Relaxed structures: Y4Ag2InGa

In Y4Ag2InGa, every Ag atom was replaced by Li or Au. Each began in the structure of Y4Ag2InGa, and the atoms and the lattice relaxed within its symmetry.

Y4Ag2InGa (R-3m), relaxed in PBEsol (VASP):
{"group": "R-3m", "cell": {"a": 5.11, "c": 24.984}, "sites": [["Ag", "6c", 0, 0, 0.2542], ["Ga", "3b", 0, 0, 0.5], ["In", "3a", 0, 0, 0], ["Y", "6c", 0, 0, 0.1288], ["Y", "6c", 0, 0, 0.3791]]}

Y4Ag2InGa (R-3m), relaxed in MS0 (VASP):
{"group": "R-3m", "cell": {"a": 5.17, "c": 25.222}, "sites": [["Ag", "6c", 0, 0, 0.253], ["Ga", "3b", 0, 0, 0.5], ["In", "3a", 0, 0, 0], ["Y", "6c", 0, 0, 0.1284], ["Y", "6c", 0, 0, 0.3786]]}

Y4Li2InGa (R-3m), relaxed in PBEsol (VASP):
{"group": "R-3m", "cell": {"a": 5.121, "c": 25.104}, "sites": [["Ga", "3b", 0, 0, 0.5], ["In", "3a", 0, 0, 0], ["Li", "6c", 0, 0, 0.2536], ["Y", "6c", 0, 0, 0.1292], ["Y", "6c", 0, 0, 0.3794]]}

Y4Li2InGa (R-3m), relaxed in MS0 (VASP):
{"group": "R-3m", "cell": {"a": 5.18, "c": 25.328}, "sites": [["Ga", "3b", 0, 0, 0.5], ["In", "3a", 0, 0, 0], ["Li", "6c", 0, 0, 0.2534], ["Y", "6c", 0, 0, 0.1293], ["Y", "6c", 0, 0, 0.3794]]}

Y4Au2InGa (R-3m), unstable to distortion according to a learned potential, relaxed in PBEsol (VASP):
{"group": "R-3m", "cell": {"a": 5.085, "c": 24.922}, "sites": [["Au", "6c", 0, 0, 0.2571], ["Ga", "3b", 0, 0, 0.5], ["In", "3a", 0, 0, 0], ["Y", "6c", 0, 0, 0.1289], ["Y", "6c", 0, 0, 0.3795]]}

Y4Au2InGa (R-3m), unstable to distortion according to a learned potential, relaxed in MS0 (VASP):
{"group": "R-3m", "cell": {"a": 5.135, "c": 25.078}, "sites": [["Au", "6c", 0, 0, 0.2534], ["Ga", "3b", 0, 0, 0.5], ["In", "3a", 0, 0, 0], ["Y", "6c", 0, 0, 0.1284], ["Y", "6c", 0, 0, 0.3786]]}

Y4Li2InGa (R-3m), held on the lattice of Y4Ag2InGa, relaxed in r2SCAN (VASP):
{"group": "R-3m", "cell": {"a": 5.171, "c": 25.277}, "sites": [["Ga", "3b", 0, 0, 0.5], ["In", "3a", 0, 0, 0], ["Li", "6c", 0, 0, 0.254], ["Y", "6c", 0, 0, 0.1294], ["Y", "6c", 0, 0, 0.3796]]}

Y4Li2InGa (R-3m), held on the lattice of Y4Ag2InGa, relaxed in PBEsol (VASP):
{"group": "R-3m", "cell": {"a": 5.11, "c": 24.983}, "sites": [["Ga", "3b", 0, 0, 0.5], ["In", "3a", 0, 0, 0], ["Li", "6c", 0, 0, 0.2537], ["Y", "6c", 0, 0, 0.1292], ["Y", "6c", 0, 0, 0.3794]]}

Y4Li2InGa (R-3m), held on the lattice of Y4Ag2InGa, relaxed in MS0 (VASP):
{"group": "R-3m", "cell": {"a": 5.17, "c": 25.22}, "sites": [["Ga", "3b", 0, 0, 0.5], ["In", "3a", 0, 0, 0], ["Li", "6c", 0, 0, 0.2533], ["Y", "6c", 0, 0, 0.1293], ["Y", "6c", 0, 0, 0.3794]]}
